Computed properties of Hf3SnS5Te3 (P3m1)

Hf3SnS5Te3 was derived from Hf3ZrS5Te3 (P3m1; itself made from HfS2 by substitution) by replacing Zr by Sn.

Method
We optimised the atoms and lattice with plane-wave rev-vdW-DF2 in VASP, keeping the symmetry. We then ran the hybrid HSE06 (VASP) and the hybrid HSEsol (VASP) on the result. For comparison we relaxed it with r2SCAN+rVV10 (VASP).

Computing times, on virtual CPUs of a shared Intel Xeon server
Method | k-points | One run
rev-vdW-DF2 (VASP) | 9×9×1 | 2.1 min on 8 CPUs
r2SCAN+rVV10 (VASP) | 9×9×1 | 2.7 min on 16 CPUs
MS-PBEl (VASP) | 9×9×1 | 9.1 min on 1 CPU
HSEsol (VASP) | 8×8×1 | 12 min on 16 CPUs
HSE06 (VASP) | 8×8×1 | 10 min on 16 CPUs
One run is the wall time to compute the 12-atom cell from scratch, at fixed geometry with those k-points, plus any analysis of its bands, orbitals and charges, which differs between methods. HSEsol (VASP) takes its exact exchange from every second k-point along each axis. HSE06 (VASP) takes its exact exchange from every second k-point along each axis.

The formation energy's elemental references include the S8 molecule. HSE06 tends to make a metal's bands too wide and its moments too large, so a GGA is often nearer to measurement. HSEsol tends to make a metal's bands too wide and its moments too large, so a GGA is often nearer to measurement. HSEsol is HSE06's screened hybrid on PBEsol in place of PBE. The density of states is a broadened average over interpolated bands, and can be 20% or more from the value at the Fermi level itself.

Structure
The crystal is trigonal (P3m1). Its primitive cell in extended XYZ format, in Å:
12
Lattice="1.8736 -3.2451 0 1.8736 3.2451 0 0 0 25.0092" pbc="T T T"
S 1.874 1.082 1.74
S 1.874 -1.082 10.95
S 1.874 1.082 8.006
S 1.874 1.082 13.741
S 1.874 1.082 20.098
Sn 0 0 0.263
Te 1.874 -1.082 4.776
Te 1.874 -1.082 16.862
Te 1.874 -1.082 23.303
Hf 0 0 6.694
Hf 0 0 12.342
Hf 0 0 18.775

Properties
Method | Formation energy (eV/atom) | Volume per atom (Å³) | Density of states within 0.4 eV of E_F (states/eV per atom)
rev-vdW-DF2 | −1.106 | 25.34 | 0.32
HSE06 | n/a | n/a | 0.16
r2SCAN+rVV10 | −1.230 | 25.71 | 0.21
HSEsol | n/a | n/a | 0.17

It has no band gap in rev-vdW-DF2, and the states at the Fermi level are mainly Hf d and Te p. It has none in HSEsol or HSE06 either.